Relaxed structures: RuI3

Sheets with different numbers of (0001) layers were taken from layered RuI3, stacked as in the bulk. Each sheet stands free in vacuum, and its atoms and in-plane lattice relaxed.

RuI3 (R-3), relaxed in optB88-vdW (CP2K):
{"group": "R-3", "cell": {"a": 6.952, "c": 19.237}, "sites": [["I", "18f", 0.0007, 0.3529, 0.4202], ["Ru", "6c", 0, 0, 0.1668]]}

A sheet of RuI3 (R-3), 1 layer, relaxed in r2SCAN+rVV10 (our DFT code):
8
Lattice="6.8355 0 0 -3.4177 5.9197 0 0 0 16.0489" pbc="T T F"
I 2.185 0.162 6.499
I 5.603 1.811 6.499
I 2.466 3.946 6.499
Ru 0 0 8.024
Ru 3.418 1.973 8.024
I 4.651 0.162 9.55
I 1.233 1.811 9.55
I 4.37 3.946 9.55

A sheet of RuI3 (R-3), 1 layer, relaxed in rVV10 (our DFT code):
8
Lattice="6.9018 0 0 -3.4509 5.9771 0 0 0 16.0489" pbc="T T F"
I 2.22 0.14 6.466
I 5.671 1.852 6.466
I 2.462 3.985 6.466
Ru 0 0 8.024
Ru 3.451 1.992 8.024
I 4.682 0.14 9.583
I 1.231 1.852 9.583
I 4.44 3.985 9.583

A sheet of RuI3 (R-3), 1 layer, relaxed in optB88-vdW (CP2K):
8
Lattice="6.9237 0 0 -3.4618 5.9961 0 0 0 16.0489" pbc="T T F"
I 2.229 0.137 6.467
I 5.69 1.861 6.467
I 2.466 3.997 6.467
Ru 0 0 8.024
Ru 3.462 1.999 8.024
I 4.695 0.137 9.582
I 1.233 1.861 9.582
I 4.457 3.997 9.582

A sheet of RuI3 (R-3), 2 layers, relaxed in r2SCAN+rVV10 (our DFT code):
16
Lattice="6.8428 0 0 -3.4214 5.9261 0 0 0 22.296" pbc="T T F"
I 2.176 0.179 6.574
I 5.6 1.795 6.574
I 2.489 3.952 6.574
Ru 3.421 1.975 8.144
Ru 0 0 8.163
I 4.613 0.09 9.579
I 1.193 1.886 9.579
I 4.459 3.95 9.579
I 2.384 0.001 12.717
I 5.65 2.064 12.717
I 2.23 3.861 12.717
Ru 0 3.951 14.133
Ru 3.421 1.975 14.151
I 1.243 2.156 15.722
I -2.176 3.771 15.722
I 0.933 5.925 15.722

A sheet of RuI3 (R-3), 2 layers, relaxed in rVV10 (our DFT code):
16
Lattice="6.9271 0 0 -3.4636 5.9991 0 0 0 22.296" pbc="T T F"
I 2.208 0.171 6.52
I 5.675 1.827 6.52
I 2.507 4.001 6.52
Ru 0 0 8.143
Ru 3.464 2 8.123
I 4.658 0.071 9.586
I 1.196 1.929 9.586
I 4.536 3.999 9.586
I 2.391 0.001 12.71
I 5.731 2.07 12.71
I 2.269 3.928 12.71
Ru 3.464 2 14.173
Ru 0 3.999 14.153
I 1.252 2.172 15.776
I -2.208 3.828 15.776
I 0.956 5.997 15.776

A sheet of RuI3 (R-3), 2 layers, relaxed in optB88-vdW (CP2K):
16
Lattice="6.9404 0 0 -3.4702 6.0106 0 0 0 22.296" pbc="T T F"
I 2.221 0.16 6.412
I 5.691 1.844 6.412
I 2.498 4.007 6.412
Ru 0 0 8.007
Ru 3.47 2.004 7.998
I 4.681 0.091 9.498
I 1.209 1.911 9.498
I 4.521 4.008 9.498
I -1.209 2.096 12.798
I 2.26 3.916 12.798
I -1.051 6.01 12.798
Ru 3.47 2.004 14.298
Ru 0 4.007 14.289
I 4.443 0 15.884
I 1.249 2.163 15.884
I -2.221 3.847 15.884

A sheet of RuI3 (R-3), 3 layers, relaxed in r2SCAN+rVV10 (our DFT code):
24
Lattice="6.844 0 0 -3.422 5.9271 0 0 0 28.543" pbc="T T F"
I 2.181 0.176 6.553
I 5.601 1.801 6.553
I 2.484 3.95 6.553
Ru 0 0 8.13
Ru 3.422 1.976 8.121
I 4.623 0.099 9.565
I 1.196 1.874 9.565
I 4.447 3.954 9.565
I -1.207 2.095 12.777
I 2.211 3.835 12.777
I -1.004 5.925 12.777
Ru 3.422 1.976 14.282
Ru 0 3.951 14.261
I 4.427 0.002 15.766
I 1.211 2.093 15.766
I 4.629 3.832 15.766
I -1.025 1.973 18.978
I 2.226 4.053 18.978
I -1.201 5.828 18.978
Ru 0 0 20.413
Ru 0 3.951 20.422
I 0.938 1.977 21.99
I -2.179 4.126 21.99
I 1.241 5.751 21.99

A sheet of RuI3 (R-3), 3 layers, relaxed in rVV10 (our DFT code):
24
Lattice="6.9325 0 0 -3.4663 6.0038 0 0 0 28.543" pbc="T T F"
I 2.215 0.168 6.526
I 5.68 1.834 6.526
I 2.504 4.002 6.526
Ru 0 0 8.141
Ru 3.466 2.001 8.13
I 4.669 0.077 9.594
I 1.199 1.922 9.594
I 4.531 4.005 9.594
I -1.21 2.1 12.752
I 2.253 3.906 12.752
I -1.042 6.002 12.752
Ru 3.466 2.001 14.283
Ru 0 4.003 14.26
I 4.509 0.002 15.791
I 1.214 2.098 15.791
I 4.676 3.904 15.791
I -1.065 1.999 18.949
I 2.268 4.082 18.949
I -1.203 5.927 18.949
Ru 0 0 20.402
Ru 0 4.003 20.413
I 0.962 2.002 22.017
I -2.213 4.17 22.017
I 1.251 5.836 22.017

A sheet of RuI3 (R-3), 3 layers, relaxed in optB88-vdW (CP2K):
24
Lattice="6.9425 0 0 -3.4713 6.0124 0 0 0 28.543" pbc="T T F"
I 2.224 0.159 6.317
I 5.693 1.846 6.317
I 2.497 4.007 6.317
Ru 0 0 7.907
Ru 3.471 2.004 7.902
I 4.687 0.097 9.406
I 1.212 1.905 9.406
I 4.515 4.011 9.406
I -1.219 2.116 12.737
I 2.248 3.899 12.737
I -1.029 6.01 12.737
Ru 3.471 2.004 14.277
Ru 0 4.008 14.266
I 4.5 0.003 15.806
I 1.224 2.114 15.806
I 4.69 3.896 15.806
I -1.044 2.002 19.137
I 2.259 4.108 19.137
I -1.216 5.915 19.137
Ru 0 0 20.636
Ru 0 4.008 20.641
I 0.974 2.005 22.226
I -2.222 4.166 22.226
I 1.248 5.853 22.226

A sheet of RuI3 (R-3), 5 layers, relaxed in r2SCAN+rVV10 (our DFT code):
40
Lattice="6.8463 0 0 -3.4232 5.9291 0 0 0 41.0371" pbc="T T F"
I 2.179 0.179 6.535
I 5.602 1.797 6.535
I 2.489 3.953 6.535
Ru 0 0 8.12
Ru 3.423 1.976 8.106
I 4.619 0.093 9.541
I 1.194 1.883 9.541
I 4.457 3.954 9.541
I -1.2 2.083 12.705
I 2.219 3.848 12.705
I -1.019 5.927 12.705
Ru 3.423 1.976 14.178
Ru 0 3.953 14.162
I 4.403 0.004 15.697
I 1.225 2.114 15.697
I 4.641 3.812 15.697
I -0.988 1.969 19.014
I 2.212 4.089 19.014
I -1.224 5.8 19.014
Ru 0 0 20.518
Ru 0 3.953 20.519
I 0.988 1.984 22.023
I -2.199 4.081 22.023
I 1.211 5.793 22.023
I 2.205 0.141 25.34
I 5.622 1.839 25.34
I 2.443 3.949 25.34
Ru 0 0 26.875
Ru 3.423 1.976 26.859
I 4.627 0.104 28.333
I 1.2 1.87 28.333
I 4.442 3.955 28.333
I -1.194 2.07 31.496
I 2.227 3.86 31.496
I -1.033 5.928 31.496
Ru 3.423 1.976 32.931
Ru 0 3.953 32.917
I 4.357 0 34.502
I 1.244 2.156 34.502
I -2.179 3.774 34.502

A sheet of RuI3 (R-3), 5 layers, relaxed in rVV10 (our DFT code):
40
Lattice="6.9352 0 0 -3.4676 6.0061 0 0 0 41.0371" pbc="T T F"
I 2.214 0.171 6.518
I 5.681 1.832 6.518
I 2.508 4.004 6.518
Ru 0 0 8.135
Ru 3.468 2.002 8.122
I 4.669 0.076 9.584
I 1.199 1.924 9.584
I 4.535 4.006 9.584
I -1.206 2.096 12.73
I 2.256 3.914 12.73
I -1.05 6.002 12.73
Ru 3.468 2.002 14.244
Ru 0 4.004 14.228
I 4.492 0.005 15.775
I 1.226 2.113 15.775
I 4.685 3.888 15.775
I -1.03 1.994 18.991
I 2.256 4.117 18.991
I -1.225 5.901 18.991
Ru 0 0 20.516
Ru 0 4.004 20.521
I 1.03 2.01 22.046
I -2.242 4.109 22.046
I 1.212 5.894 22.046
I 2.25 0.116 25.262
I 5.709 1.891 25.262
I 2.443 3.999 25.262
Ru 0 0 26.809
Ru 3.468 2.002 26.793
I 4.68 0.09 28.307
I 1.206 1.908 28.307
I 4.517 4.008 28.307
I -1.199 2.08 31.453
I 2.266 3.928 31.453
I -1.067 6.004 31.453
Ru 3.468 2.002 32.915
Ru 0 4.004 32.902
I 4.427 0 34.519
I 1.254 2.172 34.519
I -2.214 3.834 34.519

A sheet of RuI3 (R-3), 5 layers, relaxed in optB88-vdW (CP2K):
40
Lattice="6.9469 0 0 -3.4735 6.0162 0 0 0 41.0371" pbc="T T F"
I 2.224 0.161 6.156
I 5.696 1.846 6.156
I 2.5 4.01 6.156
Ru 0 0 7.747
Ru 3.473 2.005 7.742
I 4.689 0.095 9.242
I 1.211 1.908 9.242
I 4.52 4.013 9.242
I -1.217 2.115 12.556
I 2.251 3.905 12.556
I -1.034 6.013 12.556
Ru 3.473 2.005 14.088
Ru 0 4.011 14.081
I 4.496 0.004 15.625
I 1.229 2.121 15.625
I 4.696 3.891 15.625
I -1.025 2 18.982
I 2.253 4.129 18.982
I -1.229 5.903 18.982
Ru 0 0 20.516
Ru 0 4.011 20.521
I 1.025 2.01 22.055
I -2.245 4.124 22.055
I 1.22 5.898 22.055
I 2.251 0.12 25.412
I 5.718 1.89 25.412
I 2.451 4.007 25.412
Ru 3.473 2.005 26.949
Ru 0 0 26.957
I 4.696 0.106 28.481
I 1.217 1.896 28.481
I 4.507 4.014 28.481
I -1.211 2.103 31.796
I 2.258 3.916 31.796
I -1.047 6.014 31.796
Ru 3.473 2.005 33.295
Ru 0 4.011 33.29
I 4.446 0.001 34.881
I 1.251 2.165 34.881
I 4.723 3.85 34.881
